SrCaCl4 (R-3m)

The starting structure is that of CaF2 (Fm-3m), with F replaced by Cl and half of the Ca replaced by Sr in one ordered arrangement.

Quantum ESPRESSO relaxed the cell in PBE, with GBRV 1.5 ultrasoft PBE pseudopotentials, cutoffs of 40 Ry for the orbitals and 320 Ry for the density, and Gaussian smearing of 0.02 eV. That geometry also served for the hybrid HSE06@PBE (GPAW) and SCAN (VASP). A copy was also relaxed with the machine-learned potential MACE-MPA-0.

Computing times, on virtual CPUs of a shared server
Method | k-points | One run
PBE (Quantum ESPRESSO) | 6×6×6 | 2.5 min on 2 CPUs
SCAN (VASP) | 6×6×6 | not given
HSE06@PBE (GPAW) | 3×3×3 | not given
MACE-MPA-0 | n/a | under 1 s on 1 CPU
One run is the wall time to compute the 6-atom cell from scratch, at fixed geometry with those k-points, plus any analysis of its bands, orbitals and charges, which differs between methods.

The HSE06@PBE k-mesh misses a band edge, which was reached by a step of 0.23 eV along the PBE bands.

The crystal is trigonal (R-3m). Its primitive cell in POSCAR format:
SrCaCl4
1.0
2.4433 4.2319 0
-2.4433 4.2319 0
0 -2.8213 7.9174
Cl Ca Sr
4 1 1
Direct
0.1218 0.1218 0.3654
0.3718 0.3718 0.1153
0.6282 0.6282 0.8847
0.8782 0.8782 0.6346
0 0 0
0.5 0.5 0.5

Sr has 8 Cl at 3.02 to 3.05 Å; Ca has 8 Cl at 2.89 to 2.97 Å.

Property | Method and value
Band gap (eV) | PBE gives 5.15, HSE06@PBE gives 6.41, SCAN gives 5.65
Formation energy (eV/atom) | PBE gives −2.463, MACE-MPA-0 gives −2.543
Volume per atom (Å³) | PBE gives 27.29, MACE-MPA-0 gives 27.37
Bulk modulus (GPa) | MACE-MPA-0 gives 39

In PBE the gap is direct; the valence edge is mainly Cl p; the conduction edge is mainly Ca d and Sr d.

At 0 K, MACE-MPA-0 finds a vibration that is very soft or unstable.